Relaxed structures: Ti4Cu3O12

One point defect at a time was put into Ti4Cu3O12: Cu vacancy; O interstitial. The perfect cell has 38 atoms. Its lattice was held, and the atoms relaxed.

Ti4Cu3O12 (Im-3), relaxed in r2SCAN:
{"group": "Im-3", "cell": {"a": 7.311}, "sites": [["Cu", "6b", 0, 0, 0.5], ["O", "24g", 0, 0.1769, 0.3164], ["Ti", "8c", 0.25, 0.25, 0.25]]}

Ti4Cu3O12 (Im-3), relaxed in PBEsol:
{"group": "Im-3", "cell": {"a": 7.296}, "sites": [["Cu", "6b", 0, 0, 0.5], ["O", "24g", 0, 0.1765, 0.3158], ["Ti", "8c", 0.25, 0.25, 0.25]]}

A neutral Cu vacancy in Ti4Cu3O12 (Im-3), 38-atom cell, relaxed in r2SCAN:
{"group": "Pmmm", "cell": {"a": 7.311, "b": 7.311, "c": 7.311}, "sites": [["Cu", "1b", 0.5, 0, 0], ["Cu", "1c", 0, 0, 0.5], ["Cu", "1d", 0.5, 0, 0.5], ["Cu", "1f", 0.5, 0.5, 0], ["Cu", "1g", 0, 0.5, 0.5], ["O", "4u", 0, 0.1734, 0.3189], ["O", "4v", 0.5, 0.3287, 0.1841], ["O", "4w", 0.3242, 0, 0.1793], ["O", "4x", 0.18, 0.5, 0.3248], ["O", "4y", 0.1901, 0.2933, 0], ["O", "4z", 0.3251, 0.1802, 0.5], ["Ti", "8A", 0.246, 0.2532, 0.2416]]}

A neutral Cu vacancy in Ti4Cu3O12 (Im-3), 38-atom cell, relaxed in PBEsol:
{"group": "Pmmm", "cell": {"a": 7.296, "b": 7.296, "c": 7.296}, "sites": [["Cu", "1b", 0.5, 0, 0], ["Cu", "1c", 0, 0, 0.5], ["Cu", "1d", 0.5, 0, 0.5], ["Cu", "1f", 0.5, 0.5, 0], ["Cu", "1g", 0, 0.5, 0.5], ["O", "4u", 0, 0.1732, 0.3181], ["O", "4v", 0.5, 0.329, 0.1853], ["O", "4w", 0.3243, 0, 0.1799], ["O", "4x", 0.1804, 0.5, 0.3246], ["O", "4y", 0.1903, 0.2916, 0], ["O", "4z", 0.3251, 0.1807, 0.5], ["Ti", "8A", 0.2462, 0.2532, 0.2422]]}

A neutral O interstitial in Ti4Cu3O12 (Im-3), 38-atom cell, relaxed in r2SCAN:
39
Lattice="7.3109 0 0 0 0 -7.3109 0 7.3109 0" pbc="T T T"
Cu 3.655 3.64 -7.289
O 0 2.239 -6.077
O 0 4.942 -6.068
O 2.363 3.586 -5.949
O 4.948 3.586 -5.949
Ti 1.817 1.786 -5.493
Ti 5.494 1.786 -5.493
Ti 1.797 5.428 -5.529
Ti 5.514 5.428 -5.529
O 3.655 5.808 -5.077
O 3.655 1.204 -4.992
O 1.299 7.249 -5.025
O 6.012 7.249 -5.025
Cu 3.655 7.076 -3.802
O 1.317 2.307 -3.705
O 5.994 2.307 -3.705
Cu 0 3.62 -3.703
O 1.336 4.91 -3.692
O 5.975 4.91 -3.692
Cu 0 7.267 -3.682
O 3.655 2.242 -2.549
O 3.655 5.798 -2.468
O 3.655 0.853 -2.351
O 1.273 7.289 -2.343
O 6.038 7.289 -2.343
Ti 1.797 1.813 -1.83
Ti 5.514 1.813 -1.83
Ti 1.813 5.449 -1.843
Ti 5.498 5.449 -1.843
O 0 2.279 -1.362
O 0 4.992 -1.336
O 2.26 3.697 -1.228
O 5.051 3.697 -1.228
O 2.317 1.283 -0.064
O 4.994 1.283 -0.064
Cu 0 3.616 -0.051
O 2.306 6.016 -0.032
O 5.005 6.016 -0.032
Cu 3.655 7.292 -0.012

A neutral O interstitial in Ti4Cu3O12 (Im-3), 38-atom cell, relaxed in PBEsol:
39
Lattice="7.2959 0 0 0 0 -7.2959 0 7.2959 0" pbc="T T T"
Cu 3.648 3.632 -7.273
O 0 2.231 -6.068
O 0 4.934 -6.062
O 2.36 3.576 -5.932
O 4.935 3.576 -5.932
Ti 1.814 1.785 -5.481
Ti 5.482 1.785 -5.481
Ti 1.792 5.419 -5.518
Ti 5.504 5.419 -5.518
O 3.648 5.782 -5.073
O 3.648 1.207 -4.977
O 1.295 7.234 -5.02
O 6.001 7.234 -5.02
Cu 3.648 7.057 -3.799
O 1.318 2.304 -3.695
O 5.977 2.304 -3.695
Cu 0 3.614 -3.695
O 1.338 4.9 -3.685
O 5.958 4.9 -3.685
Cu 0 7.253 -3.677
O 3.648 2.238 -2.548
O 3.648 5.78 -2.464
O 3.648 0.854 -2.346
O 1.27 7.275 -2.333
O 6.026 7.275 -2.333
Ti 1.793 1.811 -1.822
Ti 5.503 1.811 -1.822
Ti 1.81 5.443 -1.842
Ti 5.486 5.443 -1.842
O 0 2.269 -1.354
O 0 4.983 -1.332
O 2.257 3.687 -1.226
O 5.039 3.687 -1.226
O 2.307 1.277 -0.063
O 4.989 1.277 -0.063
Cu 0 3.608 -0.053
O 2.296 6.006 -0.033
O 5 6.006 -0.033
Cu 3.648 7.277 -0.009
